Relaxed structures: MgGeO3

Films of MgGeO3 with (001) faces were cut to different thicknesses. Each has the bulk's composition, and bare surfaces. The in-plane lattice was held at the bulk's, and all atoms relaxed.

MgGeO3 (C2/c), relaxed in PBEsol (VASP):
{"group": "C2/c", "cell": {"a": 9.604, "b": 8.935, "c": 5.172, "beta": 100.71}, "sites": [["Ge", "8f", 0.1998, 0.4046, 0.7898], ["Mg", "4e", 0, 0.0922, 0.75], ["Mg", "4e", 0, 0.2704, 0.25], ["O", "8f", 0.1151, 0.0905, 0.1306], ["O", "8f", 0.1172, 0.2557, 0.617], ["O", "8f", 0.1383, 0.4295, 0.0989]]}

The (001) surface of MgGeO3 (C2/c), 5.1 Å film, relaxed in PBEsol (VASP):
20
Lattice="6.5586 -0.0001 0 -0.4727 6.5415 0 0 0 17.0775" pbc="T T F"
O 5.316 4.166 6.336
O 0.86 6.461 6.887
Mg 5.493 5.969 7.225
O 3.397 1.911 7.335
Mg 1.396 1.888 7.392
Ge 4.883 2.922 7.379
O 6.019 1.583 7.717
O 3.599 5.736 7.721
Ge 1.92 5.467 7.816
O 1.083 3.849 7.92
O 4.299 3.347 9.158
Ge 3.462 1.73 9.261
O 1.783 1.461 9.356
O 5.921 5.613 9.361
Ge 0.499 4.275 9.698
O 1.985 5.285 9.742
Mg 3.986 5.309 9.686
Mg 6.447 1.227 9.853
O 4.522 0.735 10.19
O 0.066 3.03 10.741

The (001) surface of MgGeO3 (C2/c), 7.6 Å film, relaxed in PBEsol (VASP):
30
Lattice="6.5586 -0.0001 0 -0.4727 6.5415 0 0 0 19.6186" pbc="T T F"
O 1.177 0.054 6.607
O 5.393 4.158 6.606
O 3.209 2.09 6.656
Mg 1.345 2.125 7.218
Mg 5.387 6.012 7.212
Ge 4.637 2.797 7.305
O 5.961 1.615 7.74
Ge 1.849 5.923 7.652
O 3.508 5.911 7.928
O 1.349 4.19 8.146
O 1.916 1.109 9.052
O 4.024 3.209 9.073
O 5.854 5.602 9.238
Ge 0.491 4.425 9.723
Mg -0.043 1.013 9.809
Mg 3.868 5.217 9.809
Ge 3.322 1.791 9.895
O 4.582 0.684 10.381
O 1.855 5.228 10.546
O -0.088 2.973 10.567
O 3.026 2.63 11.473
O 4.587 4.908 11.69
O 0.598 0.502 11.879
Ge 4.718 3.253 11.967
Ge 1.399 5.809 12.314
Mg 5.025 0.248 12.406
Mg 0.966 2.477 12.401
O 3.176 0.119 13.012
O 5.472 2.16 13.012
O 0.797 4.333 12.963

The (001) surface of MgGeO3 (C2/c), 10.2 Å film, relaxed in PBEsol (VASP):
40
Lattice="6.5586 -0.0001 0 -0.4727 6.5415 0 0 0 22.1597" pbc="T T F"
O 1.241 0.289 6.623
O 5.378 4.06 6.564
O 3.225 1.953 6.759
Mg 1.089 2.419 7.114
Mg 5.619 5.918 7.257
Ge 2.732 0.313 7.481
Ge 4.645 2.811 7.459
O 5.918 1.617 7.812
O 3.633 5.926 7.851
O 1.393 4.11 7.995
O 2.078 1.161 9.07
O 4.02 3.271 9.135
O 5.939 5.618 9.246
Ge 0.632 4.387 9.51
Mg -0.023 1.091 9.756
Mg 3.96 5.264 9.807
Ge 3.352 1.915 10.09
O 0.202 2.981 10.433
O 4.581 0.735 10.453
O 1.918 5.241 10.549
O 2.76 2.61 11.61
O 0.569 0.575 11.707
O 4.475 4.87 11.727
Ge 1.326 5.936 12.069
Mg 5.173 0.219 12.403
Mg 0.717 2.587 12.352
Ge 4.046 3.465 12.65
O 5.297 2.233 12.914
O 0.658 4.581 13.025
O 3.073 0.149 13.09
O 3.285 3.741 14.164
O 1.045 1.926 14.309
O 5.318 6.234 14.348
Ge 2.418 0.997 14.679
Ge 0.033 5.04 14.701
Mg 5.617 1.933 14.903
Mg 3.589 5.433 15.045
O 1.453 5.898 15.4
O 3.909 1.021 15.536
O 5.858 3.791 15.595
